Relaxed structures: BaSi2

One point defect at a time was put into BaSi2: Si vacancy; Ba vacancy; Si interstitial. The perfect cell has 36 atoms. Its lattice was held, and the atoms relaxed.

A neutral Si vacancy in BaSi2 (P6/mmm), 36-atom cell, relaxed in PBEsol (Quantum ESPRESSO):
{"group": "R32", "cell": {"a": 14.178, "c": 15.013}, "sites": [["Ba", "9e", 0, 0.3338, 0.5], ["Ba", "9e", 0, 0.8327, 0.5], ["Ba", "18f", 0.0001, 0.8329, 0.1671], ["Si", "6c", 0, 0, 0.3284], ["Si", "9d", 0, 0.1603, 0], ["Si", "9d", 0, 0.5029, 0], ["Si", "9d", 0, 0.6705, 0], ["Si", "18f", 0.0007, 0.4962, 0.6658], ["Si", "18f", 0.0014, 0.1666, 0.3354]]}

A neutral Ba vacancy in BaSi2 (P6/mmm), 36-atom cell, relaxed in PBEsol (Quantum ESPRESSO):
{"group": "R-3m", "cell": {"a": 14.178, "c": 15.013}, "sites": [["Ba", "6c", 0, 0, 0.3372], ["Ba", "9e", 0, 0.5, 0], ["Ba", "18h", 0.0044, 0.5022, 0.6674], ["Si", "18g", 0, 0.1675, 0.5], ["Si", "18g", 0, 0.3347, 0.5], ["Si", "36i", 0.0002, 0.1665, 0.8318]]}

A neutral Si interstitial in BaSi2 (P6/mmm), 36-atom cell, relaxed in PBEsol (Quantum ESPRESSO):
{"group": "R32", "cell": {"a": 14.178, "c": 15.013}, "sites": [["Ba", "9d", 0, 0.3305, 0], ["Ba", "9d", 0, 0.8038, 0], ["Ba", "18f", 0.0019, 0.8355, 0.3332], ["Si", "3a", 0, 0, 0], ["Si", "3b", 0, 0, 0.5], ["Si", "6c", 0, 0, 0.1601], ["Si", "9e", 0, 0.1657, 0.5], ["Si", "9e", 0, 0.503, 0.5], ["Si", "9e", 0, 0.6719, 0.5], ["Si", "18f", 0.0005, 0.4978, 0.1656], ["Si", "18f", 0.0017, 0.1688, 0.8273]]}
